Tetragonal La4Pt6ZnHgSn8 from first principles

La4Pt6ZnHgSn8 was modelled from La2Pt3ZnSn4 (P-4m2) by replacing 50% of the Zn by Hg in an ordered pattern.

How was it computed?
The geometry is from r2SCAN (VASP, 450 eV cutoff) under symmetry constraints. Values from PBEsol (VASP), the machine-learned potential PET-MAD-S 1.6 and optPBE-vdW (VASP) follow a separate relaxation.

Computing times, on virtual CPUs of a shared Intel Xeon server
Method | k-points | One run
r2SCAN (VASP) | 5×5×5 | 6.6 min on 16 CPUs
PBEsol (VASP) | 5×5×5 | 2.8 min on 12 CPUs
optPBE-vdW (VASP) | 5×5×5 | 3.1 min on 16 CPUs
SCAN (VASP) | 5×5×5 | 14 min on 8 CPUs
PET-MAD-S 1.6 | n/a | under 1 s on 1 CPU
One run is the wall time to compute the 20-atom cell from scratch, at fixed geometry with those k-points, plus any analysis of its bands, orbitals and charges, which differs between methods.

A machine-learned potential finds that this structure, once disturbed, distorts and gains at least 9 meV per atom. optPBE-vdW is a nonlocal van der Waals functional whose exchange was fitted to molecular dimers. The density of states is a broadened average over interpolated bands, and can be 20% or more from the value at the Fermi level itself.

Where are the atoms?
The crystal is tetragonal, I-42m (No. 121), with a = 6.499 Å, c = 21.904 Å. Its sites are Hg 2a (0, 0, 0); Zn 2b (0, 0, 1/2); Sn 4e (0, 0, 0.2509), 4d (0, 1/2, 1/4), 8i (0.260, 0.260, 0.0681); La 8i (0.253, 0.253, 0.3766); Pt 4c (0, 1/2, 0), 8i (0.248, 0.248, 0.1872).

What does the calculation predict?
Formation energy (eV/atom): r2SCAN gives −0.876, PBEsol gives −0.824, PET-MAD-S 1.6 gives −0.850, optPBE-vdW gives −0.766
Volume per atom (Å³): r2SCAN gives 23.13, PBEsol gives 22.56, PET-MAD-S 1.6 gives 23.11, optPBE-vdW gives 23.88
Density of states within 0.4 eV of E_F (states/eV per atom): r2SCAN gives 0.38, PBEsol gives 0.40, optPBE-vdW gives 0.45

It has no band gap in r2SCAN.

What is known of its stability?
At 0 K, PET-MAD-S 1.6 finds it unstable, with imaginary vibration at the zone centre (down to 50i cm⁻¹).